Relaxed structures: FeCo3Ni4

Films of FeCo3Ni4 with (11-20) faces were cut to different thicknesses. Each has the bulk's composition, and bare surfaces. The in-plane lattice was held at the bulk's, and all atoms relaxed.

FeCo3Ni4 (R3m), spin-polarized, relaxed in r2SCAN:
{"group": "R3m", "cell": {"a": 2.467, "c": 49.042}, "sites": [["Co", "3a", 0, 0, 0.0013], ["Co", "3a", 0, 0, 0.1249], ["Co", "3a", 0, 0, 0.8743], ["Fe", "3a", 0, 0, 0.6245], ["Ni", "3a", 0, 0, 0.2492], ["Ni", "3a", 0, 0, 0.3757], ["Ni", "3a", 0, 0, 0.4996], ["Ni", "3a", 0, 0, 0.7505]]}

The (11-20) surface of FeCo3Ni4 (R3m), 3.7 Å film, spin-polarized, relaxed in PBEsol:
24
Lattice="16.1998 -0.0006 0 -0.3702 4.2264 0 0 0 15.4483" pbc="T T F"
Fe 14.137 0.506 6.543
Ni 3.985 1.064 6.579
Co 9.965 1.562 6.61
Co -0.184 2.158 6.615
Co 5.837 2.635 6.607
Ni 11.839 3.135 6.577
Ni 1.713 3.726 6.576
Ni 7.72 4.213 6.578
Co 0.072 0.063 7.724
Co 6.024 0.522 7.724
Ni 12.042 1.021 7.724
Ni 1.904 1.623 7.724
Ni 7.901 2.101 7.724
Fe 13.928 2.641 7.724
Ni 3.793 3.17 7.724
Co 9.783 3.682 7.724
Co 9.965 1.562 8.839
Co -0.184 2.158 8.834
Co 5.837 2.635 8.842
Fe 14.137 0.506 8.905
Ni 3.985 1.064 8.87
Ni 11.839 3.135 8.871
Ni 1.713 3.726 8.872
Ni 7.72 4.213 8.87

The (11-20) surface of FeCo3Ni4 (R3m), 3.7 Å film, spin-polarized, relaxed in r2SCAN:
24
Lattice="16.4102 0.0075 0 -0.3729 4.257 0 0 0 15.4483" pbc="T T F"
Fe 14.344 0.404 6.486
Ni 4.035 1.112 6.589
Co 10.12 1.529 6.602
Co 16.193 2.286 6.599
Co 5.92 2.674 6.598
Ni 12.008 3.094 6.583
Ni 1.708 3.831 6.59
Ni 7.838 4.237 6.588
Co 0.008 0.198 7.724
Co 6.103 0.545 7.724
Ni 12.238 0.949 7.724
Ni 1.933 1.721 7.724
Ni 8.012 2.105 7.724
Fe 14.1 2.578 7.724
Ni 3.826 3.213 7.724
Co 9.915 3.663 7.724
Co 10.12 1.529 8.846
Co 16.193 2.286 8.849
Co 5.92 2.674 8.85
Ni 4.035 1.112 8.859
Ni 12.008 3.094 8.866
Ni 1.708 3.831 8.859
Ni 7.838 4.237 8.861
Fe 14.344 0.404 8.963

The (11-20) surface of FeCo3Ni4 (R3m), 4.9 Å film, spin-polarized, relaxed in PBEsol:
32
Lattice="16.1998 -0.0006 0 -0.3702 4.2264 0 0 0 16.6725" pbc="T T F"
Fe 14.158 0.477 6.472
Ni 3.975 1.099 6.599
Co 9.988 1.518 6.649
Ni 11.859 3.094 6.595
Ni 1.688 3.754 6.604
Ni 7.731 4.198 6.607
Co -0.196 2.221 6.65
Co 5.833 2.652 6.654
Ni 12.083 0.978 7.643
Co 0 0.109 7.652
Co 6.018 0.538 7.673
Ni 1.882 1.648 7.666
Ni 7.912 2.088 7.658
Fe 13.923 2.599 7.668
Ni 3.772 3.198 7.67
Co 9.808 3.638 7.682
Fe 14.108 0.486 9.004
Ni 3.957 1.084 9.002
Co 9.993 1.525 8.99
Co -0.185 2.222 9.021
Co 5.833 2.651 9
Ni 11.898 3.091 9.03
Ni 1.697 3.761 9.006
Ni 7.727 4.201 9.014
Co -0.011 0.108 10.022
Co 6.018 0.538 10.018
Co 9.803 3.632 10.023
Ni 12.044 0.981 10.078
Ni 1.873 1.64 10.069
Ni 7.917 2.085 10.065
Ni 3.79 3.212 10.073
Fe 13.973 2.59 10.201

The (11-20) surface of FeCo3Ni4 (R3m), 4.9 Å film, spin-polarized, relaxed in r2SCAN:
32
Lattice="16.4102 0.0075 0 -0.3729 4.257 0 0 0 16.6725" pbc="T T F"
Fe 14.396 0.306 6.353
Co 16.175 2.38 6.547
Ni 3.997 1.206 6.62
Ni 12.044 2.978 6.614
Ni 1.672 3.921 6.62
Ni 7.841 4.207 6.622
Co 10.14 1.461 6.664
Co 5.904 2.702 6.678
Co 16.354 0.304 7.645
Ni 12.296 0.838 7.599
Ni 1.875 1.8 7.644
Ni 8.03 2.085 7.641
Fe 14.146 2.44 7.643
Co 6.091 0.571 7.654
Ni 3.783 3.318 7.652
Co 9.964 3.606 7.672
Fe 14.332 0.312 9.03
Ni 3.97 1.19 9.02
Co 10.15 1.477 9.001
Co 16.168 2.432 9.027
Co 5.905 2.7 9.019
Ni 1.689 3.929 9.029
Ni 7.843 4.214 9.032
Ni 12.109 2.967 9.074
Co 6.091 0.574 9.995
Co 9.954 3.589 10.009
Co 16.361 0.252 10.125
Ni 12.231 0.85 10.058
Ni 1.858 1.792 10.053
Ni 8.028 2.078 10.051
Ni 3.811 3.334 10.053
Fe 14.209 2.434 10.32

The (11-20) surface of FeCo3Ni4 (R3m), 6.1 Å film, spin-polarized, relaxed in PBEsol:
40
Lattice="16.1998 -0.0006 0 -0.3702 4.2264 0 0 0 17.8967" pbc="T T F"
Fe 14.165 0.468 6.484
Ni 3.977 1.081 6.597
Co 9.974 1.543 6.638
Co 16.005 2.193 6.621
Co 5.836 2.649 6.632
Ni 11.847 3.113 6.591
Ni 1.704 3.745 6.595
Ni 7.721 4.214 6.6
Co 0.031 0.09 7.669
Co 6.016 0.535 7.695
Ni 12.071 0.995 7.673
Ni 1.887 1.634 7.68
Ni 7.906 2.102 7.668
Fe 13.932 2.599 7.651
Ni 3.781 3.191 7.68
Co 9.787 3.661 7.695
Fe 14.127 0.48 8.948
Ni 3.967 1.078 8.948
Co 9.99 1.547 8.948
Co -0.177 2.18 8.948
Co 5.836 2.647 8.948
Ni 11.866 3.114 8.948
Ni 1.699 3.74 8.948
Ni 7.723 4.217 8.948
Co 0.031 0.09 10.227
Co 6.016 0.535 10.201
Ni 12.071 0.995 10.223
Ni 1.887 1.634 10.217
Ni 7.906 2.102 10.229
Fe 13.932 2.599 10.245
Ni 3.781 3.191 10.217
Co 9.787 3.661 10.201
Ni 3.977 1.081 11.3
Co 9.974 1.543 11.259
Co 16.005 2.193 11.276
Co 5.836 2.649 11.265
Ni 11.847 3.113 11.306
Ni 1.704 3.745 11.301
Ni 7.721 4.214 11.296
Fe 14.165 0.468 11.413

The (11-20) surface of FeCo3Ni4 (R3m), 6.1 Å film, spin-polarized, relaxed in r2SCAN:
40
Lattice="16.4102 0.0075 0 -0.3729 4.257 0 0 0 17.8967" pbc="T T F"
Fe 14.385 0.306 6.34
Co 16.199 2.362 6.514
Ni 3.998 1.208 6.609
Co 10.129 1.459 6.648
Co 5.909 2.712 6.639
Ni 12.029 2.981 6.589
Ni 1.704 3.93 6.604
Ni 7.828 4.218 6.617
Co 16.38 0.276 7.61
Fe 14.148 2.452 7.601
Co 6.075 0.585 7.694
Ni 12.287 0.834 7.656
Ni 1.888 1.809 7.68
Ni 8.017 2.089 7.677
Ni 3.798 3.322 7.683
Co 9.943 3.589 7.698
Fe 14.359 0.292 8.948
Ni 3.987 1.206 8.948
Co 10.145 1.457 8.948
Co -0.206 2.369 8.948
Co 5.896 2.718 8.948
Ni 12.055 2.975 8.948
Ni 1.676 3.931 8.948
Ni 7.83 4.219 8.948
Co 6.075 0.585 10.203
Ni 12.287 0.834 10.241
Ni 1.888 1.809 10.217
Ni 8.017 2.089 10.22
Ni 3.798 3.322 10.214
Co 9.943 3.589 10.199
Co 16.38 0.276 10.287
Fe 14.148 2.452 10.295
Co 10.129 1.459 11.249
Ni 3.998 1.208 11.288
Co 5.909 2.712 11.257
Ni 12.029 2.981 11.308
Ni 1.704 3.93 11.293
Ni 7.828 4.218 11.279
Co 16.199 2.362 11.382
Fe 14.385 0.306 11.556
